Crystal record: NbW5 (P-3m1)

This crystal was derived from TaW5 (P-3m1; itself made from W by substitution) by replacing Ta by Nb.

We optimised the atoms and lattice with plane-wave r2SCAN in our DFT code, keeping the symmetry. For comparison we relaxed it with the hybrid HSE06 (our DFT code).

Computing times, on virtual CPUs of a shared AMD EPYC server
Method | k-points | One run
r2SCAN (our DFT code) | 11×11×8 | 32 s on 1 CPU
LAK (VASP) | 11×11×8 | not given
HSE06 (our DFT code) | 9×9×7 | 34 s on 8 CPUs
PBEsol+DMFT (w2dynamics) | 12×12×8 | not given
One run is the wall time to compute the 6-atom cell from scratch, at fixed geometry with those k-points, plus any analysis of its bands, orbitals and charges, which differs between methods. DMFT's k-points and times are for primitive cells, which can have fewer atoms, and one run covers its bands and all the iterations of its loop.

The plasma energy is the unscreened one, from the bands' slopes on the Fermi surface, which was sampled on a fine grid of its own, and not on the k-mesh. It is not the plasmon's energy, which is shifted by transitions between bands. Among metals that have been measured, Drude fits to optical data mostly come within 10% of such values for simple and noble metals. They are up to about 40% lower for transition metals and their compounds, and lower still for strongly correlated ones. The mean over directions is a root mean square. Spin-orbit coupling can matter with W: in tests on metals with 5d elements, it lowered the plasma energy by 5% typically and 17% at most. The resistivity is only the part that phonons cause in a perfect, ordered crystal, by the Boltzmann equation with harmonic phonons and no thermal expansion. In tests, half of 74 compounds measured 1.1 to 2 times r2SCAN's value, or 1.2 to 2.1 times PBEsol's, in part from their defects. A quarter measured more, carbides often several times as much, and a few about a third less than was computed. Spin-orbit coupling is left out, and can matter with W: in tests with Ta, W, Re, Ir and Pt, leaving it out put the resistivity 4 to 36% low. The mean over directions is the inverse of the mean conductivity, and is near a polycrystal's value. HSE06 tends to make a metal's bands too wide and its moments too large, so a GGA is often nearer to measurement.

Formation energy (eV/atom): r2SCAN gives −0.046, HSE06 gives −0.051
Volume per atom (Å³): r2SCAN gives 16.19, HSE06 gives 16.07
Resistivity from phonons at 300 K (mean over directions), in μΩ cm: r2SCAN gives 4.27
Drude plasma energy (mean over directions), in eV: r2SCAN gives 7.18

It has no band gap in r2SCAN, and the states at the Fermi level are mainly W d. It has none in HSE06 either. Dynamical mean-field theory (PBEsol+DMFT in w2dynamics; U = 3 eV and J = 0.48 eV on Nb d) describes the paramagnet at 600 K. Such results depend on U and J. The paramagnet is a Fermi liquid. It has a mass enhancement of 1.0 and no large unscreened d moment.

At 0 K, r2SCAN finds no imaginary vibration in a supercell of 108 atoms.

The crystal is trigonal (P-3m1). Its primitive cell in POSCAR format:
NbW5
1.0
4.5078 0 0
-2.2539 3.9039 0
0 0 5.5198
Nb W
1 5
Direct
0 0 0
0.3333 0.6667 0.8312
0.3333 0.6667 0.3336
0.6667 0.3333 0.1688
0.6667 0.3333 0.6664
0 0 0.5